Ca4PdIn (C2/c)

The starting structure is a calculated one from the Alexandria database (agm003755381).

Structure relaxed by r2SCAN in our DFT code. Also run on that structure: the hybrid HSE06 (our DFT code). Relaxed separately: PBEsol (our DFT code) and the machine-learned potential MACE-MPA-0.

Computing times, on virtual CPUs of a shared AMD EPYC server
Method | k-points | One run
r2SCAN (our DFT code) | 4×4×6 | 1.8 min on 1 CPU
r2SCAN (VASP) | 4×4×6 | not given
PBEsol (our DFT code) | 4×4×6 | 65 s on 1 CPU
r2SCAN+SOC (our DFT code) | 4×4×6 | 85 s on 4 CPUs
HSE06 (our DFT code) | 4×4×6 | 68 s on 8 CPUs
MACE-MPA-0 | n/a | under 1 s on 1 CPU
One run is the wall time to compute the 12-atom cell from scratch, at fixed geometry with those k-points, plus any analysis of its bands, orbitals and charges, which differs between methods.

HSE06 tends to make a metal's bands too wide and its moments too large, so a GGA is often nearer to measurement. The density of states is a broadened average over interpolated bands, and can be 20% or more from the value at the Fermi level itself.

data_Ca4PdIn
_symmetry_space_group_name_H-M 'C2/c'
_symmetry_Int_Tables_number 15
_cell_length_a 9.21
_cell_length_b 14.01
_cell_length_c 6.053
_cell_angle_alpha 90
_cell_angle_beta 110.52
_cell_angle_gamma 90
loop_
_atom_site_label
_atom_site_fract_x
_atom_site_fract_y
_atom_site_fract_z
Ca1 0.1159 0.1712 0.5622
Ca2 0.2938 0.0718 0.1495
Pd1 0 0.0014 0.75
In1 0 0.3681 0.25

Property | r2SCAN | HSE06 | PBEsol | MACE-MPA-0
Formation energy (eV/atom) | −0.472 | n/a | −0.436 | −0.448
Volume per atom (Å³) | 30.48 | n/a | 29.34 | 31.25
Bulk modulus (GPa) | n/a | n/a | 31 | n/a
Density of states within 0.4 eV of E_F (states/eV per atom) | 0.62 | 0.52 | 0.67 | n/a
Highest phonon at Γ (cm⁻¹) | n/a | n/a | 217 | 187

It has no band gap in r2SCAN. It has none in HSE06 either.

At 0 K, MACE-MPA-0 finds almost no stiffness against one strain.